Relaxed structures: BiSCl

In BiSCl, one Bi atom in 8 was replaced by Mg, Ge or Pb. All runs used one cell of 24 atoms, in which the atoms and the lattice relaxed.

Mg substituting for Bi in BiSCl (Pnma), 1 in 8, relaxed in r2SCAN+D3(BJ) (VASP):
24
Lattice="0 -7.9687 0 8.41 -3.9843 -0.284 -0.332 3.9843 9.0419" pbc="T T T"
S 6.864 -10.957 0.009
S 6.923 -6.973 0.098
Cl 4.374 -9.038 1.323
Cl 4.374 -4.907 1.323
Bi 0.938 -2.988 1.393
Mg 0.657 -6.973 1.628
Cl 8.087 -9.12 2.746
Cl 8.087 -4.826 2.746
Bi 5.212 -6.973 3.024
Bi 5.363 -2.988 3.057
S 2.661 -6.973 3.578
S 2.785 -2.988 3.686
S 5.307 -5.021 4.943
S 5.307 -0.955 4.943
Bi 2.752 -5.003 5.568
Bi 2.752 -0.974 5.568
Cl 0.098 -2.988 6
Cl 0.172 0.996 6.055
Cl 3.724 -2.988 7.257
Cl 3.63 0.996 7.292
Bi 7.275 -5.024 7.471
Bi 7.275 -0.953 7.471
S 1.158 -1.14 8.959
S 1.158 3.132 8.959

Mg substituting for Bi in BiSCl (Pnma), 1 in 8, relaxed in rev-vdW-DF2 (VASP):
24
Lattice="0 -8.0016 0 8.4208 -4.0008 -0.2742 -0.3228 4.0008 9.016" pbc="T T T"
S 6.869 -11.002 0.025
S 6.907 -7.001 0.1
Cl 4.378 -9.08 1.307
Cl 4.378 -4.923 1.307
Bi 0.946 -3.001 1.393
Mg 0.689 -7.001 1.625
Cl 8.08 -9.156 2.752
Cl 8.08 -4.847 2.752
Bi 5.236 -7.001 3.013
Bi 5.4 -3.001 3.06
S 2.658 -7.001 3.573
S 2.797 -3.001 3.686
S 5.323 -5.045 4.951
S 5.323 -0.956 4.951
Bi 2.738 -5.02 5.578
Bi 2.738 -0.981 5.578
Cl 0.117 -3.001 5.943
Cl 0.183 1 6.014
Cl 3.746 -3.001 7.267
Cl 3.646 1 7.311
Bi 7.285 -5.041 7.437
Bi 7.285 -0.96 7.437
S 1.188 -1.158 8.921
S 1.188 3.158 8.921

Ge substituting for Bi in BiSCl (Pnma), 1 in 8, spin-polarized, relaxed in r2SCAN+D3(BJ) (VASP):
24
Lattice="0 -7.9398 0 7.8163 -3.9699 -0.0389 -0.0468 3.9699 9.8875" pbc="T T T"
S 6.44 -6.947 0.427
S 6.427 -10.917 0.46
Ge 0.865 -6.947 0.805
Bi 1.012 -2.977 1.571
Cl 3.828 -9 1.894
Cl 3.828 -4.894 1.894
Cl 7.648 -8.812 3.057
Cl 7.648 -5.083 3.057
Bi 4.98 -6.947 3.578
Bi 5.026 -2.977 3.576
S 2.479 -6.947 4.423
S 2.549 -2.977 4.427
S 5.285 -4.986 5.428
S 5.285 -0.969 5.428
Bi 2.817 -4.98 6.228
Bi 2.817 -0.975 6.228
Cl 0.095 -2.977 6.804
Cl 0.147 0.992 6.916
Cl 4.072 -2.977 7.983
Cl 3.956 0.992 8.052
Bi 6.679 -4.947 8.5
Bi 6.679 -1.008 8.5
S 1.338 -1.105 9.474
S 1.338 3.09 9.474

Ge substituting for Bi in BiSCl (Pnma), 1 in 8, spin-polarized, relaxed in rev-vdW-DF2 (VASP):
24
Lattice="0 -7.9429 0 7.8205 -3.9714 -0.037 -0.0449 3.9714 9.8165" pbc="T T T"
S 6.397 -10.921 0.475
S 6.433 -6.95 0.456
Ge 0.857 -6.95 0.902
Bi 1.066 -2.979 1.508
Cl 3.833 -8.999 1.849
Cl 3.833 -4.901 1.849
Cl 7.657 -8.861 3.044
Cl 7.657 -5.039 3.044
Bi 5.022 -6.95 3.538
Bi 5.069 -2.979 3.548
S 2.48 -6.95 4.351
S 2.546 -2.979 4.37
S 5.298 -4.988 5.416
S 5.298 -0.969 5.416
Bi 2.79 -4.981 6.186
Bi 2.79 -0.976 6.186
Cl 0.107 -2.979 6.73
Cl 0.15 0.993 6.83
Cl 4.066 -2.979 7.96
Cl 3.953 0.993 8.03
Bi 6.657 -4.952 8.437
Bi 6.657 -1.005 8.437
S 1.346 -1.104 9.395
S 1.346 3.09 9.395

Pb substituting for Bi in BiSCl (Pnma), 1 in 8, relaxed in r2SCAN+D3(BJ) (VASP):
24
Lattice="0 -8.0204 0 7.9629 -4.0102 -0.032 -0.0378 4.0102 9.5721" pbc="T T T"
S 6.553 -11.028 0.434
S 6.555 -7.018 0.447
Bi 1.067 -3.008 1.323
Pb 1.152 -7.018 1.43
Cl 3.921 -9.046 1.745
Cl 3.921 -4.99 1.745
Cl 7.777 -8.975 3.032
Cl 7.777 -5.061 3.032
Bi 5.09 -7.018 3.446
Bi 5.099 -3.008 3.451
S 2.569 -7.018 4.221
S 2.599 -3.008 4.256
S 5.315 -5.027 5.278
S 5.315 -0.988 5.278
Bi 2.826 -5.013 6.08
Bi 2.826 -1.002 6.08
Cl 0.114 -3.008 6.534
Cl 0.091 1.003 6.487
Cl 3.986 -3.008 7.769
Cl 4.012 1.003 7.753
Bi 6.884 -5.037 8.246
Bi 6.884 -0.979 8.246
S 1.385 -0.96 9.083
S 1.385 2.965 9.083

Pb substituting for Bi in BiSCl (Pnma), 1 in 8, relaxed in rev-vdW-DF2 (VASP):
24
Lattice="0 -8.0468 0 7.9428 -4.0234 -0.0272 -0.0319 4.0234 9.5681" pbc="T T T"
S 6.525 -11.064 0.461
S 6.525 -7.041 0.47
Bi 1.094 -3.018 1.32
Pb 1.187 -7.041 1.414
Cl 3.909 -9.073 1.738
Cl 3.909 -5.009 1.738
Cl 7.755 -8.999 3.045
Cl 7.755 -5.083 3.045
Bi 5.112 -7.041 3.451
Bi 5.121 -3.018 3.454
S 2.557 -7.041 4.217
S 2.584 -3.018 4.241
S 5.318 -5.041 5.3
S 5.318 -0.994 5.3
Bi 2.793 -5.03 6.085
Bi 2.793 -1.005 6.085
Cl 0.114 -3.018 6.514
Cl 0.087 1.006 6.467
Cl 3.989 -3.018 7.789
Cl 4.017 1.006 7.767
Bi 6.838 -5.051 8.246
Bi 6.838 -0.984 8.246
S 1.398 -0.96 9.05
S 1.398 2.971 9.05
